Relaxed structures from a DFT study of C on Zr's site in ZrO2 (P42/nmc)

They can include metastable forms and reference structures, such as a clean host or a free molecule. Learned potentials proposed many of the starting structures, and made any amorphous part.

A periodic cell (CO40Zr19, charge -1, net moment 1 μB), relaxed in DD-RSH-CAM:
60
Lattice="3.6008 7.2017 -5.2272 3.6008 7.2017 5.2272 7.2017 -3.6008 -5.2272" pbc="T T T"
O 9.954 2.857 -8.118
O 8.052 4.533 -7.567
Zr 6.294 4.451 -6.55
Zr 9.78 4.576 -6.52
O 13.634 9.854 -5.563
O 6.384 2.704 -5.53
O 9.974 2.775 -5.526
O 6.161 6.219 -5.526
O 9.964 6.357 -5.461
O 8.174 4.55 -4.958
O 8.003 8.046 -5.042
O 8.222 0.954 -4.91
O 11.72 8.192 -4.902
O 4.531 8.057 -4.677
Zr 4.472 6.11 -4.029
Zr 8.123 -0.86 -3.897
Zr 4.564 2.58 -3.888
Zr 8.144 2.737 -3.924
Zr 8.115 9.795 -3.943
Zr 11.746 9.952 -3.895
Zr 8.044 6.365 -3.818
Zr 11.669 6.441 -3.842
O 6.367 10.224 -3.053
O 2.698 2.623 -3.02
O 6.248 6.056 -2.968
O 6.276 -0.951 -2.896
O 9.916 2.608 -2.929
O 6.318 2.734 -2.921
O 9.88 6.249 -2.858
O 9.925 9.973 -2.92
O 8.218 8.115 -2.546
O 4.415 4.469 -2.39
O 8.192 11.824 -2.397
O 4.536 0.945 -2.347
O 8.045 0.917 -2.319
O 8.122 4.45 -2.293
O 11.708 8.095 -2.328
O 4.604 8.521 -1.894
Zr 6.322 11.692 -1.459
Zr 6.229 4.546 -1.377
Zr 2.695 0.842 -1.34
Zr 6.305 0.915 -1.291
Zr 9.902 4.501 -1.263
Zr 9.798 8.087 -1.343
Zr 2.684 4.508 -1.219
C 5.353 8.597 -0.799
O 5.869 9.793 -0.472
O 2.604 2.652 -0.382
O 6.26 2.715 -0.291
O 10.058 6.318 -0.307
O 6.312 6.016 -0.063
O 4.358 4.438 0.232
O 7.941 11.485 0.171
O 8.336 4.477 0.317
O 4.643 8.143 0.308
O 8.293 8.08 0.28
Zr 4.601 6.18 1.271
Zr 8.067 6.306 1.252
O 6.349 6.42 2.372
O 4.479 8.089 2.971

A periodic cell (CO40Zr19, charge -2), relaxed in DD-RSH-CAM:
60
Lattice="3.6008 7.2017 -5.2272 3.6008 7.2017 5.2272 7.2017 -3.6008 -5.2272" pbc="T T T"
O 9.87 2.668 -8.054
O 10.111 5.989 -8.056
O 8.143 4.514 -7.494
Zr 6.277 4.481 -6.596
Zr 9.853 4.589 -6.327
O 6.55 6.266 -5.711
O 6.421 2.698 -5.609
O 9.817 6.464 -5.464
O 9.847 2.711 -5.444
O 13.516 9.878 -5.417
O 4.603 4.471 -5.043
O 8.012 8.244 -5.033
O 8.115 0.94 -4.939
O 8.261 4.534 -4.866
O 11.522 8.258 -4.942
O 4.785 8.011 -4.617
Zr 8.204 -0.835 -3.971
Zr 4.279 2.613 -4.041
Zr 11.666 6.422 -3.973
Zr 8.112 6.466 -3.979
Zr 7.997 2.765 -3.897
Zr 4.43 6.171 -3.903
Zr 8.114 9.963 -3.916
Zr 11.727 10.021 -3.906
Zr 4.702 -0.91 -3.786
O 6.341 5.827 -3.238
O 6.162 2.691 -2.95
O 6.324 10.144 -2.953
O 9.92 10.069 -2.963
O 9.788 2.623 -2.855
O 9.875 6.116 -2.832
O 8.285 8.09 -2.56
O 4.194 4.15 -2.501
O 11.677 8.004 -2.357
O 8.091 11.788 -2.362
O 4.564 0.72 -2.327
O 8.004 0.898 -2.328
O 7.992 4.262 -2.217
O 4.673 7.737 -1.89
Zr 5.996 4.518 -1.546
C 5.178 6.649 -1.472
Zr 6.27 11.677 -1.36
Zr 2.697 0.898 -1.295
Zr 6.28 1.083 -1.268
Zr 9.755 4.445 -1.324
Zr 9.812 8.013 -1.301
Zr 2.602 4.611 -1.23
O 6.1 6.591 -0.619
O 2.593 2.749 -0.355
O 6.189 2.833 -0.319
O 10.074 6.211 -0.254
O 6.195 10.132 -0.101
O 4.456 4.57 0.211
O 8.172 4.576 0.324
O 8.378 8.015 0.327
O 4.113 8.168 0.579
Zr 4.398 6.352 1.426
O 6.348 6.218 2.046
O 6.153 9.434 2.256
O 4.446 7.682 3.202

A periodic cell (CO40Zr19, charge -3, net moment 1 μB), relaxed in DD-RSH-CAM:
60
Lattice="3.6008 7.2017 -5.2272 3.6008 7.2017 5.2272 7.2017 -3.6008 -5.2272" pbc="T T T"
O 9.85 2.642 -8.069
O 10.165 6.011 -8.069
O 8.192 4.558 -7.507
Zr 6.363 4.501 -6.542
Zr 9.915 4.552 -6.347
O 6.55 6.31 -5.68
O 6.344 2.689 -5.59
O 9.555 2.722 -5.461
O 9.793 6.438 -5.498
O 13.445 9.874 -5.446
O 4.636 4.53 -5.035
O 8.005 8.277 -5.037
O 8.008 0.898 -4.887
O 8.148 4.557 -4.867
O 11.371 8.261 -4.823
O 11.284 4.572 -4.676
O 4.742 7.996 -4.673
Zr 4.344 2.656 -4.09
Zr 8.246 -0.873 -3.992
Zr 11.681 6.421 -3.951
Zr 8.123 6.484 -4.02
Zr 8.03 2.753 -3.882
Zr 8.197 9.947 -3.867
Zr 11.742 10.054 -3.94
Zr 4.759 -0.896 -3.781
Zr 4.491 6.212 -3.805
O 6.386 5.864 -3.16
O 6.362 10.159 -2.984
O 6.163 2.643 -2.949
O 9.864 2.619 -2.916
O 9.852 6.082 -2.851
O 9.992 10.108 -2.929
O 8.368 8.136 -2.583
O 4.226 4.114 -2.505
O 8.179 11.785 -2.367
O 4.608 0.661 -2.298
O 11.709 7.9 -2.299
O 8.064 0.957 -2.249
O 8.001 4.175 -2.205
O 4.672 7.733 -2.002
Zr 6.019 4.543 -1.525
Zr 9.782 4.428 -1.36
C 4.868 6.58 -1.361
Zr 6.37 11.731 -1.416
Zr 2.722 0.909 -1.345
Zr 6.309 1.096 -1.258
Zr 9.863 7.985 -1.258
Zr 2.666 4.646 -1.22
O 5.915 6.483 -0.538
O 2.507 2.737 -0.434
O 6.162 2.867 -0.3
O 10.037 6.176 -0.254
O 6.181 10.244 -0.106
O 4.335 4.537 0.242
O 8.119 4.606 0.305
O 8.353 8.003 0.312
Zr 4.524 6.36 1.345
O 6.391 6.245 2.081
O 6.214 9.367 2.161
O 4.467 7.71 3.148

A periodic cell (CO40Zr19, charge -4), relaxed in DD-RSH-CAM:
60
Lattice="3.6008 7.2017 -5.2272 3.6008 7.2017 5.2272 7.2017 -3.6008 -5.2272" pbc="T T T"
O 9.869 2.614 -8.142
O 10.182 6.02 -8.082
O 8.238 4.531 -7.532
Zr 6.446 4.523 -6.528
Zr 10.062 4.423 -6.383
O 6.239 2.706 -5.585
O 9.326 2.666 -5.557
O 6.506 6.337 -5.636
O 9.805 6.403 -5.509
O 13.321 9.898 -5.526
O 4.598 4.594 -5.052
O 7.999 8.289 -5.031
O 8.033 4.548 -4.853
O 7.841 0.847 -4.8
O 11.267 4.591 -4.652
O 4.675 8.003 -4.742
O 11.313 8.259 -4.744
Zr 4.402 2.712 -4.128
Zr 8.177 6.478 -4.058
Zr 8.257 -0.903 -3.985
Zr 11.725 10.104 -3.981
Zr 8.01 2.724 -3.872
Zr 11.707 6.435 -3.927
Zr 4.779 -0.878 -3.772
Zr 8.239 9.941 -3.832
Zr 4.605 6.231 -3.717
O 6.481 5.904 -3.07
O 6.159 2.553 -2.955
O 9.899 2.584 -2.999
O 6.384 10.165 -3
O 9.853 6.088 -2.853
O 10.03 10.064 -2.89
O 8.371 8.147 -2.582
O 4.333 4.142 -2.521
O 8.235 11.752 -2.378
O 4.608 0.605 -2.255
O 8.097 0.961 -2.179
O 8.025 4.139 -2.203
O 11.73 7.837 -2.23
O 4.721 7.769 -2.107
Zr 9.818 4.432 -1.39
Zr 6.106 4.63 -1.425
Zr 6.423 11.746 -1.427
Zr 2.732 0.929 -1.345
Zr 2.748 4.663 -1.278
C 4.718 6.601 -1.337
Zr 6.325 1.069 -1.245
Zr 9.865 7.986 -1.241
O 2.492 2.762 -0.453
O 5.835 6.495 -0.499
O 6.168 2.862 -0.286
O 9.958 6.14 -0.265
O 6.158 10.269 -0.112
O 4.336 4.535 0.232
O 7.935 4.67 0.281
O 8.321 8.012 0.324
Zr 4.577 6.363 1.311
O 6.414 6.239 2.123
O 6.272 9.392 2.161
O 4.479 7.736 3.1

A periodic cell (CO40Zr19, charge +4, net moment 2 μB), relaxed in DD-RSH-CAM:
60
Lattice="3.6008 7.2017 -5.2272 3.6008 7.2017 5.2272 7.2017 -3.6008 -5.2272" pbc="T T T"
O 10.006 2.844 -8.034
O 10.103 5.978 -7.943
O 8.024 4.502 -7.604
Zr 6.241 4.361 -6.516
Zr 9.733 4.46 -6.359
O 6.294 6.227 -5.613
O 6.153 2.613 -5.426
O 9.879 2.624 -5.391
O 9.745 6.298 -5.378
O 13.398 9.949 -5.432
O 8.075 0.917 -5.099
O 11.884 7.889 -5.056
O 8.077 4.4 -5.025
O 4.371 4.466 -5.05
O 7.968 8.112 -4.729
Zr 8.148 -0.808 -4.001
Zr 4.5 6.193 -4.031
Zr 8.013 6.217 -3.976
Zr 11.744 9.826 -3.974
Zr 8.119 10.025 -3.985
Zr 8.132 2.644 -3.866
Zr 4.488 2.764 -3.815
Zr 11.554 6.221 -3.807
Zr 4.652 -1.041 -3.704
O 2.658 2.472 -3.024
O 6.277 5.915 -2.986
O 6.305 10.22 -3.05
O 9.914 9.774 -2.863
O 9.883 2.515 -2.793
O 6.311 2.765 -2.836
O 9.784 6.493 -2.755
O 11.822 8.14 -2.459
O 8.002 0.902 -2.446
O 4.428 4.351 -2.434
O 8.213 4.408 -2.405
O 8.183 11.718 -2.422
O 4.635 0.785 -2.308
O 4.878 7.876 -2.007
O 7.952 8.348 -1.89
Zr 6.345 4.298 -1.46
Zr 6.285 11.682 -1.442
Zr 2.722 0.891 -1.341
Zr 2.745 4.568 -1.32
Zr 10.112 8.098 -1.348
Zr 6.373 0.797 -1.23
Zr 9.825 4.558 -1.17
O 5.6 7.343 -1.248
C 7.475 8.646 -0.774
O 6.755 9.648 -0.533
O 2.808 2.768 -0.386
O 6.418 2.567 -0.233
O 9.886 6.339 -0.106
O 4.802 4.658 0.14
O 7.916 4.611 0.201
O 7.85 7.993 0.271
O 4.176 8.103 0.441
O 1.006 0.898 0.465
Zr 4.422 6.318 1.413
O 6.314 6.479 2.104
O 4.395 8.113 3.042

A periodic cell (CO40Zr19, charge -1, atomic moments summing to 0.7 μB), relaxed in r2SCAN:
60
Lattice="3.6008 7.2017 -5.2272 3.6008 7.2017 5.2272 7.2017 -3.6008 -5.2272" pbc="T T T"
O 9.961 2.857 -8.088
O 8.06 4.518 -7.587
Zr 6.31 4.459 -6.534
Zr 9.797 4.566 -6.532
O 6.373 2.705 -5.496
O 9.959 2.776 -5.499
O 6.17 6.233 -5.495
O 13.603 9.86 -5.528
O 10 6.336 -5.447
O 8.147 4.559 -4.974
O 8.026 8.041 -5.05
O 8.202 0.952 -4.935
O 11.741 8.167 -4.938
O 4.517 8.062 -4.74
Zr 4.48 6.121 -4.01
Zr 8.126 -0.861 -3.906
Zr 4.563 2.593 -3.89
Zr 8.133 2.738 -3.925
Zr 8.117 9.801 -3.938
Zr 11.742 9.938 -3.904
Zr 8.018 6.363 -3.808
Zr 11.656 6.419 -3.844
O 6.362 10.236 -3.056
O 2.694 2.623 -3.006
O 6.284 -0.964 -2.88
O 9.911 2.626 -2.901
O 6.317 2.729 -2.89
O 6.23 6.098 -2.922
O 9.925 9.944 -2.886
O 9.869 6.26 -2.843
O 8.167 8.123 -2.525
O 4.536 0.927 -2.359
O 4.42 4.465 -2.398
O 11.709 8.098 -2.354
O 8.194 11.815 -2.395
O 8.043 0.913 -2.339
O 8.111 4.463 -2.311
O 4.651 8.482 -1.956
Zr 6.322 11.686 -1.439
Zr 2.694 0.846 -1.337
Zr 6.309 0.911 -1.289
Zr 9.9 4.496 -1.267
Zr 6.235 4.557 -1.34
Zr 9.781 8.098 -1.348
Zr 2.682 4.515 -1.235
C 5.405 8.565 -0.831
O 5.937 9.773 -0.49
O 2.619 2.656 -0.375
O 6.279 2.71 -0.252
O 10.026 6.319 -0.29
O 6.308 6.075 -0.07
O 4.379 4.446 0.222
O 7.946 11.506 0.17
O 8.283 4.477 0.288
O 4.667 8.121 0.274
O 8.258 8.092 0.258
Zr 8.069 6.318 1.246
Zr 4.595 6.203 1.288
O 6.352 6.403 2.395
O 4.475 8.082 2.915

A periodic cell (CO40Zr19, charge +3, atomic moments summing to 0.9 μB), relaxed in r2SCAN:
60
Lattice="3.6008 7.2017 -5.2272 3.6008 7.2017 5.2272 7.2017 -3.6008 -5.2272" pbc="T T T"
O 10.036 2.927 -8.027
O 10.011 5.985 -8.014
O 7.98 4.39 -7.62
Zr 6.219 4.437 -6.617
Zr 9.756 4.466 -6.398
O 6.209 6.16 -5.483
O 9.809 2.582 -5.423
O 6.321 2.784 -5.423
O 9.775 6.375 -5.421
O 13.505 9.948 -5.444
O 7.96 0.893 -5.058
O 8.178 4.492 -5.014
O 11.79 8.075 -5.023
O 4.681 8.082 -4.754
O 7.921 8.137 -4.83
Zr 4.378 6.137 -4.122
Zr 8.087 -0.842 -3.987
Zr 8.049 2.659 -3.977
Zr 8.159 6.308 -3.987
Zr 8.051 10.054 -4.033
Zr 4.567 2.621 -3.877
Zr 11.631 6.306 -3.917
Zr 11.653 9.881 -3.87
O 2.685 2.607 -3.056
O 6.3 10.212 -3.066
O 6.308 2.741 -2.763
O 9.778 2.688 -2.796
O 9.894 6.446 -2.825
O 6.15 6.614 -2.819
O 9.725 9.718 -2.812
O 4.532 4.531 -2.516
O 8.091 11.805 -2.452
O 7.983 0.881 -2.445
O 8.014 4.673 -2.431
O 11.773 8.22 -2.413
O 4.538 0.815 -2.253
O 7.859 7.752 -2.065
C 6.773 7.114 -1.753
Zr 2.753 4.56 -1.426
O 5.522 8.726 -1.448
Zr 6.229 11.717 -1.431
Zr 2.681 0.864 -1.268
Zr 6.32 0.892 -1.277
Zr 6.282 4.357 -1.297
Zr 9.771 4.51 -1.328
Zr 9.903 8.095 -1.219
O 6.569 6.51 -0.625
O 6.03 9.608 -0.574
O 2.753 2.786 -0.42
O 6.308 2.635 -0.177
O 9.94 6.197 -0.224
O 4.683 4.643 0.143
O 7.8 11.491 0.111
O 7.983 4.49 0.224
O 4.119 8.092 0.367
O 8.481 8.068 0.441
Zr 8.197 6.263 1.348
Zr 4.386 6.364 1.389
O 6.299 6.391 2.187
O 4.432 8.069 2.982
